Relaxed structures: LiO

The amount of Au in LiO was varied, by putting it in place of one Li atom (site 2 of 2) in cells of 72, 32 and 8 atoms. In each cell the atoms and the lattice relaxed.

Au substituting for Li (site 2 of 2) in LiO (P63/mmc), 2.78% Au, relaxed in HSE06:
72
Lattice="-4.7811 2.7368 -7.7118 -4.7811 -2.7368 7.7118 0 5.4782 7.7136" pbc="T T T"
Li -4.778 2.762 -3.797
O -4.778 4.501 -2.724
O -6.373 1.802 -2.635
O -3.183 1.802 -2.635
Li -4.778 6.29 -2.148
Li -6.406 3.651 -1.993
Li -3.15 3.651 -1.993
Li -7.986 0.919 -1.917
Li -4.778 0.911 -1.923
Li -1.57 0.919 -1.917
O -4.778 4.532 -1.226
O -6.373 1.825 -1.136
O -3.183 1.825 -1.136
Li -4.778 7.599 -0.29
Li -4.778 2.762 -0.084
Li -6.292 0.032 0.042
Li -3.264 0.032 0.042
O -4.778 0.937 1.155
O -6.366 3.713 1.177
O -3.19 3.713 1.177
O -4.778 6.306 1.166
O -7.613 0.951 1.404
O -1.943 0.951 1.404
Li -4.778 4.577 1.935
Li -6.195 1.962 1.992
Li -3.361 1.962 1.992
O -4.778 0.915 2.651
O -6.374 3.727 2.676
O -3.182 3.727 2.676
O -4.778 6.446 2.654
O -7.628 0.898 2.891
O -1.928 0.898 2.891
Li -7.999 2.708 3.712
Li -1.557 2.708 3.712
Li -6.245 -0.03 3.83
Li -3.311 -0.03 3.83
Li -6.395 5.47 3.881
Li -3.161 5.47 3.881
Li -4.778 2.775 3.996
O -4.778 -0.897 4.851
O -7.983 4.548 5.004
O -1.573 4.548 5.004
O -4.778 4.562 5.037
O -6.346 1.836 5.087
O -3.21 1.836 5.087
Li -4.778 0.923 5.788
Li -6.384 3.656 5.8
Li -3.172 3.656 5.8
O -4.778 -0.884 6.354
O -7.961 4.519 6.498
O -1.595 4.519 6.498
O -4.778 4.572 6.534
O -6.356 1.852 6.582
O -3.2 1.852 6.582
Li -6.428 0.184 7.695
Li -3.128 0.184 7.695
Li -7.919 2.701 7.717
Li -1.637 2.701 7.717
Li -4.778 2.77 7.74
O -4.778 1.093 8.898
O -6.378 3.691 8.867
O -3.178 3.691 8.867
Au -4.778 -1.582 8.951
Li -4.778 4.575 9.63
Li -6.357 1.873 9.655
Li -3.199 1.873 9.655
Li -7.919 4.548 9.707
Li -1.637 4.548 9.707
O -4.778 0.993 10.391
O -6.354 3.66 10.365
O -3.202 3.66 10.365
Li -4.778 2.773 11.512

Au substituting for Li (site 2 of 2) in LiO (P63/mmc), 2.78% Au, relaxed in PBEsol:
72
Lattice="-4.778 2.7362 -7.654 -4.778 -2.7362 7.654 0 5.4891 7.6601" pbc="T T T"
Li -4.775 2.779 -3.792
O -4.775 4.517 -2.708
O -6.375 1.812 -2.636
O -3.175 1.812 -2.636
Li -4.775 6.308 -2.138
Li -6.401 3.659 -1.976
Li -3.149 3.659 -1.976
Li -7.988 0.923 -1.894
Li -4.775 0.921 -1.916
Li -1.562 0.923 -1.894
O -4.775 4.552 -1.186
O -6.368 1.831 -1.114
O -3.182 1.831 -1.114
Li -4.775 7.611 -0.276
Li -4.775 2.77 -0.077
Li -6.294 0.021 0.02
Li -3.255 0.021 0.02
O -4.775 0.935 1.127
O -4.775 6.309 1.15
O -6.359 3.711 1.152
O -3.19 3.711 1.152
O -7.615 0.965 1.372
O -1.935 0.965 1.372
Li -4.775 4.576 1.926
Li -6.19 1.962 1.981
Li -3.36 1.962 1.981
O -4.775 0.909 2.654
O -6.37 3.726 2.68
O -3.18 3.726 2.68
O -4.775 6.449 2.662
O -7.639 0.896 2.894
O -1.911 0.896 2.894
Li -7.994 2.714 3.69
Li -1.556 2.714 3.69
Li -6.246 -0.037 3.815
Li -3.303 -0.037 3.815
Li -6.387 5.486 3.855
Li -3.162 5.486 3.855
Li -4.775 2.779 3.958
O -4.775 -0.892 4.817
O -6.344 1.84 5.023
O -3.206 1.84 5.023
O -7.977 4.563 4.95
O -4.775 4.578 4.981
O -1.573 4.563 4.95
Li -4.775 0.914 5.745
Li -6.378 3.662 5.75
Li -3.172 3.662 5.75
O -4.775 -0.9 6.382
O -6.347 1.86 6.545
O -3.203 1.86 6.545
O -7.942 4.532 6.469
O -1.608 4.532 6.469
O -4.775 4.585 6.502
Li -6.409 0.172 7.641
Li -3.14 0.172 7.641
Li -7.92 2.708 7.657
Li -1.63 2.708 7.657
Li -4.775 2.779 7.674
O -4.775 1.089 8.82
O -6.377 3.697 8.784
O -3.173 3.697 8.784
Au -4.775 -1.566 8.882
Li -6.356 1.877 9.587
Li -3.194 1.877 9.587
Li -7.921 4.562 9.638
Li -4.775 4.583 9.559
Li -1.629 4.562 9.638
O -4.775 0.988 10.336
O -6.351 3.668 10.309
O -3.199 3.668 10.309
Li -4.775 2.789 11.44

Au substituting for Li (site 2 of 2) in LiO (P63/mmc), 2.78% Au, relaxed in r2SCAN:
72
Lattice="-4.7691 2.7283 -7.6872 -4.7691 -2.7283 7.6872 0 5.47 7.6922" pbc="T T T"
Li -4.766 2.766 -3.803
O -4.766 4.501 -2.724
O -6.361 1.804 -2.65
O -3.171 1.804 -2.65
Li -4.766 6.287 -2.133
Li -6.387 3.645 -1.981
Li -3.145 3.645 -1.981
Li -7.967 0.917 -1.91
Li -4.766 0.915 -1.922
Li -1.565 0.917 -1.91
O -4.766 4.533 -1.194
O -6.357 1.823 -1.119
O -3.175 1.823 -1.119
Li -4.766 7.6 -0.283
Li -4.766 2.758 -0.071
Li -6.279 0.023 0.026
Li -3.253 0.023 0.026
O -4.766 0.936 1.137
O -6.348 3.701 1.159
O -3.184 3.701 1.159
O -4.766 6.294 1.151
O -7.586 0.957 1.377
O -1.946 0.957 1.377
Li -4.766 4.566 1.933
Li -6.177 1.957 1.991
Li -3.355 1.957 1.991
O -4.766 0.91 2.667
O -6.355 3.716 2.691
O -3.177 3.716 2.691
O -4.766 6.43 2.671
O -7.62 0.894 2.899
O -1.912 0.894 2.899
Li -7.976 2.707 3.712
Li -1.556 2.707 3.712
Li -6.235 -0.035 3.83
Li -3.297 -0.035 3.83
Li -6.375 5.467 3.868
Li -3.157 5.467 3.868
Li -4.766 2.767 3.973
O -4.766 -0.894 4.839
O -6.333 1.832 5.045
O -3.199 1.832 5.045
O -7.96 4.544 4.971
O -1.572 4.544 4.971
O -4.766 4.56 5.003
Li -4.766 0.911 5.77
Li -6.364 3.649 5.775
Li -3.168 3.649 5.775
O -4.766 -0.901 6.393
O -7.93 4.513 6.496
O -1.602 4.513 6.496
O -4.766 4.568 6.532
O -6.336 1.85 6.572
O -3.196 1.85 6.572
Li -6.403 0.171 7.674
Li -3.129 0.171 7.674
Li -7.903 2.7 7.691
Li -1.629 2.7 7.691
Li -4.766 2.771 7.707
O -6.364 3.684 8.823
O -3.168 3.684 8.823
Au -4.766 -1.564 8.92
O -4.766 1.095 8.852
Li -6.344 1.869 9.625
Li -3.188 1.869 9.625
Li -4.766 4.569 9.602
Li -7.902 4.545 9.675
Li -1.63 4.545 9.675
O -4.766 0.985 10.376
O -6.338 3.655 10.352
O -3.194 3.655 10.352
Li -4.766 2.774 11.485

Au substituting for Li (site 2 of 2) in LiO (P63/mmc), 6.25% Au, relaxed in HSE06:
32
Lattice="6.4267 0.1627 -0.0398 -3.0724 5.6471 0.0398 -0.046 0.0266 7.8855" pbc="T T T"
Li 3.201 0.086 -0.018
Li 0.16 0.323 0.072
Li 1.475 2.601 0.072
Li -1.502 2.801 0.059
O 4.811 0.789 0.957
O 0.325 3.987 0.997
O 1.777 0.908 1.155
O 3.551 3.756 1.353
Li 1.986 4.66 1.678
Li 3.32 1.896 1.883
Li -1.38 4.724 1.923
O 4.875 0.728 2.445
O 0.409 3.961 2.484
O 1.907 0.832 2.637
Au -0.423 2.178 2.683
O 3.405 3.841 2.835
Li 0.288 5.641 3.667
Li 1.871 3.111 3.959
Li 3.27 5.534 3.959
Li 4.558 3.175 4.434
O 1.582 4.893 4.936
O 3.092 2.151 5.224
O -1.715 4.794 5.264
O -0.178 2.036 5.413
Li 1.498 1.069 5.797
Li 4.679 1.156 5.932
Li -0.06 3.917 5.971
Li 3.072 4.033 6.186
O 1.472 4.957 6.42
O 3.083 2.136 6.716
O -1.706 4.81 6.756
O -0.104 1.994 6.907

Au substituting for Li (site 2 of 2) in LiO (P63/mmc), 6.25% Au, relaxed in PBEsol:
32
Lattice="6.4332 0.1077 -0.0347 -3.1233 5.6252 0.0347 -0.0406 0.0234 7.7796" pbc="T T T"
Li 0.13 0.263 0.076
Li 1.489 2.618 0.076
Li -1.476 2.76 0.072
O 4.775 0.778 0.914
O 0.243 3.963 0.949
O 1.729 0.91 1.166
O 3.48 3.721 1.26
Li 1.916 4.624 1.665
Li 3.29 1.87 1.87
Li -1.445 4.704 1.905
O 4.829 0.692 2.439
O 0.344 3.959 2.474
Au -0.476 2.183 2.648
O 1.837 0.847 2.675
O 3.341 3.801 2.774
Li 0.149 5.644 3.787
Li 1.799 2.982 3.899
Li 3.279 5.546 3.899
Li 4.509 3.127 4.329
O 1.597 4.808 4.896
O 3.11 2.031 5.109
O -1.675 4.779 5.144
O -0.152 1.996 5.216
Li 1.495 1.045 5.759
Li 4.746 1.087 5.853
Li -0.039 3.834 5.887
Li 3.093 3.944 6.106
O 1.496 4.866 6.409
O 3.12 2.04 6.629
O -1.678 4.765 6.663
O -0.061 1.943 6.784
Li 3.132 0.1 7.718

Au substituting for Li (site 2 of 2) in LiO (P63/mmc), 6.25% Au, relaxed in r2SCAN:
32
Lattice="6.4191 0.1135 -0.0348 -3.1113 5.6159 0.0348 -0.0404 0.0233 7.8198" pbc="T T T"
Li 0.121 0.255 0.075
Li 1.491 2.628 0.075
Li -1.482 2.763 0.06
O 4.759 0.78 0.929
O 0.244 3.965 0.963
O 1.721 0.913 1.17
O 3.47 3.723 1.263
Li 1.911 4.623 1.685
Li 3.278 1.869 1.877
Li -1.439 4.703 1.911
O 4.811 0.69 2.455
O 0.348 3.964 2.49
O 1.84 0.845 2.686
Au -0.476 2.182 2.662
O 3.335 3.801 2.785
Li 0.168 5.629 3.778
Li 1.804 2.983 3.914
Li 3.278 5.536 3.914
Li 4.513 3.121 4.353
O 1.599 4.803 4.929
O 3.108 2.037 5.132
O -1.67 4.766 5.167
O -0.146 1.991 5.277
Li 1.502 1.04 5.799
Li 4.73 1.082 5.879
Li -0.032 3.839 5.914
Li 3.091 3.942 6.112
O 1.5 4.86 6.451
O 3.118 2.042 6.658
O -1.67 4.755 6.693
O -0.058 1.94 6.83
Li 3.131 0.099 7.768

Au substituting for Li (site 2 of 2) in LiO (P63/mmc), 25% Au, relaxed in HSE06:
8
Lattice="3.5856 -0.1303 0 -1.9082 2.61 0 0 0 8.9414" pbc="T T T"
O 2.169 0.997 0.898
Au -0.576 2.367 2.222
O 2.169 0.997 3.545
Li 1.312 2.372 4.747
O 0.167 1.323 5.953
Li 1.879 0.532 6.692
O 0.167 1.323 7.431
Li 1.312 2.372 8.638

Au substituting for Li (site 2 of 2) in LiO (P63/mmc), 25% Au, relaxed in PBEsol:
8
Lattice="3.4668 -0.1136 0 -1.8317 2.641 0 0 0 8.9001" pbc="T T T"
O 2.1 0.952 0.874
Au -0.544 2.328 2.211
O 2.1 0.952 3.549
Li 1.366 2.416 4.73
O 0.1 1.427 5.911
Li 1.793 0.604 6.661
O 0.1 1.427 7.412
Li 1.366 2.416 8.592

Au substituting for Li (site 2 of 2) in LiO (P63/mmc), 25% Au, relaxed in r2SCAN:
8
Lattice="3.394 -0.1027 0 -1.7848 2.6485 0 0 0 8.9462" pbc="T T T"
O 2.058 0.92 0.877
Au -0.525 2.294 2.223
O 2.058 0.92 3.569
Li 1.4 2.433 4.778
O 0.062 1.487 5.939
Li 1.734 0.641 6.696
O 0.062 1.487 7.453
Li 1.4 2.433 8.614
